Relaxed structures: Hf3AlN

In Hf3AlN, a fraction x of the Hf atoms was replaced by Zr. Every composition used one cell of 10 atoms with 6 of these sites, and the atoms and the lattice relaxed.

Hf3AlN (Cmcm), relaxed in r2SCAN (our DFT code):
{"group": "Cmcm", "cell": {"a": 3.31, "b": 11.342, "c": 8.855}, "sites": [["Al", "4c", 0, 0.2528, 0.25], ["Hf", "4c", 0, 0.0436, 0.75], ["Hf", "8f", 0, 0.3715, 0.542], ["N", "4a", 0, 0, 0]]}

Hf3AlN (Cmcm), relaxed in MS-PBEl (VASP):
{"group": "Cmcm", "cell": {"a": 3.298, "b": 11.343, "c": 8.862}, "sites": [["Al", "4c", 0, 0.2528, 0.25], ["Hf", "4c", 0, 0.0413, 0.75], ["Hf", "8f", 0, 0.372, 0.5407], ["N", "4a", 0, 0, 0]]}

Hf3AlN (Cmcm), relaxed in r2SCAN+D3(BJ)-ATM (our DFT code):
{"group": "Cmcm", "cell": {"a": 3.302, "b": 11.308, "c": 8.832}, "sites": [["Al", "4c", 0, 0.2527, 0.25], ["Hf", "4c", 0, 0.0437, 0.75], ["Hf", "8f", 0, 0.3713, 0.5421], ["N", "4a", 0, 0, 0]]}

Hf3AlN (Cmcm), relaxed in HSE06 (our DFT code):
{"group": "Cmcm", "cell": {"a": 3.313, "b": 11.362, "c": 8.867}, "sites": [["Al", "4c", 0, 0.2526, 0.25], ["Hf", "4c", 0, 0.0435, 0.75], ["Hf", "8f", 0, 0.3722, 0.5415], ["N", "4a", 0, 0, 0]]}

Hf3AlN (Cmcm), relaxed in HISS (our DFT code):
{"group": "Cmcm", "cell": {"a": 3.306, "b": 11.34, "c": 8.84}, "sites": [["Al", "4c", 0, 0.2528, 0.25], ["Hf", "4c", 0, 0.0439, 0.75], ["Hf", "8f", 0, 0.372, 0.5416], ["N", "4a", 0, 0, 0]]}

Hf3AlN (Cmcm), relaxed in LDA (SIESTA):
{"group": "Cmcm", "cell": {"a": 3.259, "b": 11.159, "c": 8.733}, "sites": [["Al", "4c", 0, 0.2527, 0.25], ["Hf", "4c", 0, 0.0426, 0.75], ["Hf", "8f", 0, 0.3716, 0.5419], ["N", "4a", 0, 0, 0]]}

Hf2ZrAlN (Cmc21), relaxed in PBEsol (our DFT code):
{"group": "Cmc2_1", "cell": {"a": 3.306, "b": 11.37, "c": 8.837}, "sites": [["Al", "4a", 0, 0.2534, 0.2495], ["Hf", "4a", 0, 0.0428, 0.75], ["Hf", "4a", 0, 0.3721, 0.5418], ["N", "4a", 0, 0.0035, 0.0015], ["Zr", "4a", 0, 0.3732, 0.9571]]}

Hf2ZrAlN (Cmc21), relaxed in MS-PBEl (VASP):
{"group": "Cmc2_1", "cell": {"a": 3.323, "b": 11.473, "c": 8.872}, "sites": [["Al", "4a", 0, 0.2543, 0.2493], ["Hf", "4a", 0, 0.0422, 0.7501], ["Hf", "4a", 0, 0.3725, 0.5417], ["N", "4a", 0, 0.0043, 0.0021], ["Zr", "4a", 0, 0.3731, 0.9568]]}

Hf2ZrAlN (Cmc21), relaxed in HSE06 (our DFT code):
{"group": "Cmc2_1", "cell": {"a": 3.326, "b": 11.445, "c": 8.883}, "sites": [["Al", "4a", 0, 0.2532, 0.2497], ["Hf", "4a", 0, 0.0438, 0.7499], ["Hf", "4a", 0, 0.3726, 0.5418], ["N", "4a", 0, 0.0033, 0.0015], ["Zr", "4a", 0, 0.3735, 0.9572]]}

HfZr2AlN (Cmcm), relaxed in PBEsol (our DFT code):
{"group": "Cmcm", "cell": {"a": 3.324, "b": 11.464, "c": 8.849}, "sites": [["Al", "4c", 0, 0.2543, 0.25], ["Hf", "4c", 0, 0.0436, 0.75], ["N", "4a", 0, 0, 0], ["Zr", "8f", 0, 0.3735, 0.5433]]}

HfZr2AlN (Cmcm), relaxed in MS-PBEl (VASP):
{"group": "Cmcm", "cell": {"a": 3.349, "b": 11.597, "c": 8.881}, "sites": [["Al", "4c", 0, 0.2557, 0.25], ["Hf", "4c", 0, 0.0434, 0.75], ["N", "4a", 0, 0, 0], ["Zr", "8f", 0, 0.3735, 0.544]]}

HfZr2AlN (Cmcm), relaxed in r2SCAN+D3(BJ)-ATM (our DFT code):
{"group": "Cmcm", "cell": {"a": 3.346, "b": 11.512, "c": 8.864}, "sites": [["Al", "4c", 0, 0.2547, 0.25], ["Hf", "4c", 0, 0.0451, 0.75], ["N", "4a", 0, 0, 0], ["Zr", "8f", 0, 0.373, 0.5443]]}

HfZr2AlN (Cmcm), relaxed in HSE06 (our DFT code):
{"group": "Cmcm", "cell": {"a": 3.341, "b": 11.522, "c": 8.9}, "sites": [["Al", "4c", 0, 0.2537, 0.25], ["Hf", "4c", 0, 0.0443, 0.75], ["N", "4a", 0, 0, 0], ["Zr", "8f", 0, 0.3739, 0.5429]]}

HfZr2AlN (Cmcm), relaxed in HISS (our DFT code):
{"group": "Cmcm", "cell": {"a": 3.337, "b": 11.507, "c": 8.878}, "sites": [["Al", "4c", 0, 0.254, 0.25], ["Hf", "4c", 0, 0.0447, 0.75], ["N", "4a", 0, 0, 0], ["Zr", "8f", 0, 0.3737, 0.5431]]}

HfZr2AlN (Cmcm), relaxed in LDA (SIESTA):
{"group": "Cmcm", "cell": {"a": 3.304, "b": 11.4, "c": 8.75}, "sites": [["Al", "4c", 0, 0.2559, 0.25], ["Hf", "4c", 0, 0.0446, 0.75], ["N", "4a", 0, 0, 0], ["Zr", "8f", 0, 0.3731, 0.5453]]}

HfZr5Al2N2 (Amm2), relaxed in PBEsol (our DFT code):
{"group": "Amm2", "cell": {"a": 8.891, "b": 3.332, "c": 11.456}, "sites": [["Al", "2a", 0, 0, 0.2529], ["Al", "2b", 0.5, 0, 0.746], ["Hf", "2b", 0.5, 0, 0.0438], ["N", "4c", 0.2522, 0, 0.0003], ["Zr", "2a", 0, 0, 0.9562], ["Zr", "4c", 0.2081, 0, 0.6267], ["Zr", "4c", 0.2935, 0, 0.3736]]}

HfZr5Al2N2 (Amm2), relaxed in MS-PBEl (VASP):
{"group": "Amm2", "cell": {"a": 8.945, "b": 3.361, "c": 11.577}, "sites": [["Al", "2a", 0, 0, 0.2533], ["Al", "2b", 0.5, 0, 0.745], ["Hf", "2b", 0.5, 0, 0.0436], ["N", "4c", 0.2532, 0, 0.0004], ["Zr", "2a", 0, 0, 0.9564], ["Zr", "4c", 0.2082, 0, 0.6268], ["Zr", "4c", 0.2942, 0, 0.3737]]}

HfZr5Al2N2 (Amm2), relaxed in HSE06 (our DFT code):
{"group": "Amm2", "cell": {"a": 8.934, "b": 3.348, "c": 11.517}, "sites": [["Al", "2a", 0, 0, 0.2527], ["Al", "2b", 0.5, 0, 0.7466], ["Hf", "2b", 0.5, 0, 0.0445], ["N", "4c", 0.252, 0, 0.0002], ["Zr", "2a", 0, 0, 0.9554], ["Zr", "4c", 0.2081, 0, 0.6261], ["Zr", "4c", 0.2928, 0, 0.374]]}

Zr3AlN (Cmcm), relaxed in r2SCAN (our DFT code):
{"group": "Cmcm", "cell": {"a": 3.372, "b": 11.545, "c": 8.987}, "sites": [["Al", "4c", 0, 0.2526, 0.25], ["N", "4a", 0, 0, 0], ["Zr", "4c", 0, 0.0454, 0.75], ["Zr", "8f", 0, 0.3734, 0.5426]]}

Zr3AlN (Cmcm), relaxed in PBEsol (our DFT code):
{"group": "Cmcm", "cell": {"a": 3.338, "b": 11.451, "c": 8.933}, "sites": [["Al", "4c", 0, 0.2526, 0.25], ["N", "4a", 0, 0, 0], ["Zr", "4c", 0, 0.044, 0.75], ["Zr", "8f", 0, 0.3735, 0.5421]]}

Zr3AlN (Cmcm), relaxed in MS-PBEl (VASP):
{"group": "Cmcm", "cell": {"a": 3.371, "b": 11.563, "c": 9.009}, "sites": [["Al", "4c", 0, 0.2527, 0.25], ["N", "4a", 0, 0, 0], ["Zr", "4c", 0, 0.0439, 0.75], ["Zr", "8f", 0, 0.3735, 0.542]]}

Zr3AlN (Cmcm), relaxed in r2SCAN+D3(BJ)-ATM (our DFT code):
{"group": "Cmcm", "cell": {"a": 3.364, "b": 11.501, "c": 8.962}, "sites": [["Al", "4c", 0, 0.2524, 0.25], ["N", "4a", 0, 0, 0], ["Zr", "4c", 0, 0.0455, 0.75], ["Zr", "8f", 0, 0.3731, 0.5426]]}

Zr3AlN (Cmcm), relaxed in HSE06 (our DFT code):
{"group": "Cmcm", "cell": {"a": 3.355, "b": 11.516, "c": 8.968}, "sites": [["Al", "4c", 0, 0.2524, 0.25], ["N", "4a", 0, 0, 0], ["Zr", "4c", 0, 0.0447, 0.75], ["Zr", "8f", 0, 0.3741, 0.5418]]}
